Relaxed structures: Hf2B3C

A uniaxial stress strained Hf2B3C along [010]. Positive strain is tensile. Indices refer to the conventional cell of the ordered crystal (Imm2). On the hexagonal axes of the simpler crystal in which C and B aren't told apart, [010] is of the type <0001>. The atoms and the rest of the lattice relaxed, so that the only stress is the imposed one.

Hf2B3C (Imm2), relaxed in r2SCAN (VASP):
{"group": "Imm2", "cell": {"a": 3.044, "b": 7.163, "c": 5.262}, "sites": [["B", "2a", 0, 0, 0.6588], ["B", "2b", 0, 0.5, 0.3299], ["B", "2b", 0, 0.5, 0.6724], ["C", "2a", 0, 0, 0.338], ["Hf", "4d", 0, 0.2451, 0.0004]]}

Hf2B3C (Imm2), relaxed in PBEsol (VASP):
{"group": "Imm2", "cell": {"a": 3.042, "b": 7.061, "c": 5.257}, "sites": [["B", "2a", 0, 0, 0.6589], ["B", "2b", 0, 0.5, 0.3308], ["B", "2b", 0, 0.5, 0.6724], ["C", "2a", 0, 0, 0.3376], ["Hf", "4d", 0, 0.2468, 0.0001]]}

Hf2B3C (Imm2), -1% uniaxial strain along [010], relaxed in r2SCAN (VASP):
{"group": "Imm2", "cell": {"a": 3.052, "b": 7.092, "c": 5.273}, "sites": [["B", "2a", 0, 0, 0.659], ["B", "2b", 0, 0.5, 0.3302], ["B", "2b", 0, 0.5, 0.672], ["C", "2a", 0, 0, 0.338], ["Hf", "4d", 0, 0.2453, 0.0004]]}

Hf2B3C (Imm2), -1% uniaxial strain along [010], relaxed in PBEsol (VASP):
{"group": "Imm2", "cell": {"a": 3.051, "b": 6.991, "c": 5.269}, "sites": [["B", "2a", 0, 0, 0.6592], ["B", "2b", 0, 0.5, 0.331], ["B", "2b", 0, 0.5, 0.672], ["C", "2a", 0, 0, 0.3376], ["Hf", "4d", 0, 0.2471, 0.0001]]}

Hf2B3C (Imm2), -2% uniaxial strain along [010], relaxed in r2SCAN (VASP):
{"group": "Imm2", "cell": {"a": 3.062, "b": 7.02, "c": 5.286}, "sites": [["B", "2a", 0, 0, 0.6593], ["B", "2b", 0, 0.5, 0.3305], ["B", "2b", 0, 0.5, 0.6716], ["C", "2a", 0, 0, 0.338], ["Hf", "4d", 0, 0.2457, 0.0003]]}

Hf2B3C (Imm2), -2% uniaxial strain along [010], relaxed in PBEsol (VASP):
{"group": "Imm2", "cell": {"a": 3.061, "b": 6.92, "c": 5.282}, "sites": [["B", "2a", 0, 0, 0.3284], ["B", "2a", 0, 0, 0.6687], ["B", "2b", 0, 0.5, 0.3405], ["C", "2b", 0, 0.5, 0.6624], ["Hf", "4d", 0, 0.2525, 0]]}

Hf2B3C (Imm2), -3% uniaxial strain along [010], relaxed in r2SCAN (VASP):
{"group": "Imm2", "cell": {"a": 3.072, "b": 6.949, "c": 5.298}, "sites": [["B", "2a", 0, 0, 0.329], ["B", "2a", 0, 0, 0.6692], ["B", "2b", 0, 0.5, 0.3404], ["C", "2b", 0, 0.5, 0.662], ["Hf", "4d", 0, 0.254, 0.9997]]}

Hf2B3C (Imm2), -3% uniaxial strain along [010], relaxed in PBEsol (VASP):
{"group": "Imm2", "cell": {"a": 3.071, "b": 6.849, "c": 5.295}, "sites": [["B", "2a", 0, 0, 0.6598], ["B", "2b", 0, 0.5, 0.3315], ["B", "2b", 0, 0.5, 0.6712], ["C", "2a", 0, 0, 0.3375], ["Hf", "4d", 0, 0.2478, 0]]}

Hf2B3C (Imm2), -3% uniaxial strain along [010], other dimensions held, relaxed in r2SCAN (VASP):
{"group": "Imm2", "cell": {"a": 3.044, "b": 6.949, "c": 5.262}, "sites": [["B", "2a", 0, 0, 0.3285], ["B", "2a", 0, 0, 0.6693], ["B", "2b", 0, 0.5, 0.3404], ["C", "2b", 0, 0.5, 0.6621], ["Hf", "4d", 0, 0.2539, 0.9998]]}

Hf2B3C (Imm2), -3% uniaxial strain along [010], other dimensions held, relaxed in PBEsol (VASP):
{"group": "Imm2", "cell": {"a": 3.042, "b": 6.849, "c": 5.257}, "sites": [["B", "2a", 0, 0, 0.6598], ["B", "2b", 0, 0.5, 0.3315], ["B", "2b", 0, 0.5, 0.6715], ["C", "2a", 0, 0, 0.3372], ["Hf", "4d", 0, 0.2477, 0]]}
